Relaxed structures: MgCdZn2S4

A uniaxial stress strained MgCdZn2S4 along [0001]. Positive strain is tensile. The atoms and the rest of the lattice relaxed, so that the only stress is the imposed one.

MgCdZn2S4 (P3m1), relaxed in PBEsol:
{"group": "P3m1", "cell": {"a": 3.912, "c": 12.887}, "sites": [["Cd", "1a", 0, 0, 0.5034], ["Mg", "1a", 0, 0, 0.9996], ["S", "1a", 0, 0, 0.1898], ["S", "1a", 0, 0, 0.6983], ["S", "1b", "1/3", "2/3", 0.4252], ["S", "1c", "2/3", "1/3", 0.934], ["Zn", "1b", "1/3", "2/3", 0.2456], ["Zn", "1c", "2/3", "1/3", 0.7541]]}

MgCdZn2S4 (P3m1), -3% uniaxial strain along [0001], relaxed in PBEsol:
{"group": "P3m1", "cell": {"a": 3.949, "c": 12.5}, "sites": [["Cd", "1a", 0, 0, 0.5012], ["Mg", "1a", 0, 0, 0.9973], ["S", "1a", 0, 0, 0.1911], ["S", "1a", 0, 0, 0.7006], ["S", "1b", "1/3", "2/3", 0.427], ["S", "1c", "2/3", "1/3", 0.9369], ["Zn", "1b", "1/3", "2/3", 0.243], ["Zn", "1c", "2/3", "1/3", 0.7529]]}

MgCdZn2S4 (P3m1), -1.5% uniaxial strain along [0001], relaxed in PBEsol:
{"group": "P3m1", "cell": {"a": 3.93, "c": 12.693}, "sites": [["Cd", "1a", 0, 0, 0.5024], ["Mg", "1a", 0, 0, 0.9986], ["S", "1a", 0, 0, 0.1905], ["S", "1a", 0, 0, 0.6994], ["S", "1b", "1/3", "2/3", 0.426], ["S", "1c", "2/3", "1/3", 0.9354], ["Zn", "1b", "1/3", "2/3", 0.2443], ["Zn", "1c", "2/3", "1/3", 0.7535]]}

MgCdZn2S4 (P3m1), +1.5% uniaxial strain along [0001], relaxed in PBEsol:
{"group": "P3m1", "cell": {"a": 3.895, "c": 13.08}, "sites": [["Cd", "1a", 0, 0, 0.5044], ["Mg", "1a", 0, 0, 0.0005], ["S", "1a", 0, 0, 0.1892], ["S", "1a", 0, 0, 0.6973], ["S", "1b", "1/3", "2/3", 0.4244], ["S", "1c", "2/3", "1/3", 0.9327], ["Zn", "1b", "1/3", "2/3", 0.2467], ["Zn", "1c", "2/3", "1/3", 0.7546]]}

MgCdZn2S4 (P3m1), +3% uniaxial strain along [0001], relaxed in PBEsol:
{"group": "P3m1", "cell": {"a": 3.879, "c": 13.273}, "sites": [["Cd", "1a", 0, 0, 0.5052], ["Mg", "1a", 0, 0, 0.0012], ["S", "1a", 0, 0, 0.1887], ["S", "1a", 0, 0, 0.6965], ["S", "1b", "1/3", "2/3", 0.4238], ["S", "1c", "2/3", "1/3", 0.9316], ["Zn", "1b", "1/3", "2/3", 0.2477], ["Zn", "1c", "2/3", "1/3", 0.7552]]}

MgCdZn2S4 (P3m1), +3% uniaxial strain along [0001], other dimensions held, relaxed in PBEsol:
{"group": "P3m1", "cell": {"a": 3.912, "c": 13.273}, "sites": [["Cd", "1a", 0, 0, 0.5045], ["Mg", "1a", 0, 0, 0.0007], ["S", "1a", 0, 0, 0.1891], ["S", "1a", 0, 0, 0.6967], ["S", "1b", "1/3", "2/3", 0.4244], ["S", "1c", "2/3", "1/3", 0.9321], ["Zn", "1b", "1/3", "2/3", 0.2476], ["Zn", "1c", "2/3", "1/3", 0.7549]]}
